Computed properties of HgBe3S4 (P3m1)

HgBe3S4 was modelled from HgZn3Te4 (P3m1; itself made from ZnTe by substitution) by replacing Te by S, then replacing Zn by Be.

How was it computed?
VASP relaxed the cell in PBE, with PBE PAW potentials (Be, S, Hg), a 450 eV cutoff, Gaussian smearing of 0.02 eV. That geometry also served for the hybrid HSE06@PBE (GPAW). A copy was also relaxed with the machine-learned potential SevenNet-0.

Computing times, on virtual CPUs of a shared server
Method | k-points | One run
PBE (VASP) | 8×8×2 | not given
GLLB-SC (GPAW) | 8×8×2 | 1.9 min on 2 CPUs
HSE06@PBE (GPAW) | 5×5×1 | 46 s on 2 CPUs
SevenNet-0 | n/a | under 1 s on 1 CPU
One run is the wall time to compute the 8-atom cell from scratch, at fixed geometry with those k-points, plus any analysis of its bands, orbitals and charges, which differs between methods.

Spin-orbit coupling is left out of the properties listed below, though the crystal holds Hg. The formation energy's elemental references include the S8 molecule.

Where are the atoms?
{"space_group": "P3m1 (No. 156)", "abc_angstrom": [3.584, 3.584, 12.259], "angles": [90, 90, 120], "sites": [["Be", "1c", 0.6667, 0.3333, 0.273], ["Be", "1b", 0.3333, 0.6667, 0.5015], ["Be", "1c", 0.6667, 0.3333, 0.728], ["S", "1b", 0.3333, 0.6667, 0.2182], ["S", "1c", 0.6667, 0.3333, 0.4444], ["S", "1b", 0.3333, 0.6667, 0.6724], ["S", "1c", 0.6667, 0.3333, 0.897], ["Hg", "1b", 0.3333, 0.6667, 0.0155]]}

What does the calculation predict?
Property | Method and value
Band gap (eV) | PBE gives 1.04, HSE06@PBE gives 1.98
Formation energy (eV/atom) | PBE gives −0.700, SevenNet-0 gives −0.697
Volume per atom (Å³) | PBE gives 17.05, SevenNet-0 gives 17.00
Bulk modulus (GPa) | PBE gives 76, SevenNet-0 gives 68

In PBE the gap is direct; the valence edge is mainly S p; the conduction edge is mainly S p and Hg s.

What is known of its stability?
At 0 K, PBE finds no imaginary vibration at the zone centre, though SevenNet-0 finds a vibration that is very soft or unstable.